Relaxed structures: SnO

Sheets with different numbers of (001) layers were taken from layered SnO, stacked as in the bulk. Each sheet stands free in vacuum, and its atoms and in-plane lattice relaxed.

A sheet of SnO (P4/nmm), 3 layers, relaxed in r2SCAN+rVV10 (VASP):
12
Lattice="3.784 0 0 0 3.784 0 0 0 25.01" pbc="T T F"
Sn 0 1.892 6.503
O 0 0 7.673
O 1.892 1.892 7.673
Sn 1.892 0 8.836
Sn 0 1.892 11.347
O 0 0 12.505
O 1.892 1.892 12.505
Sn 1.892 0 13.663
Sn 0 1.892 16.174
O 0 0 17.338
O 1.892 1.892 17.338
Sn 1.892 0 18.507
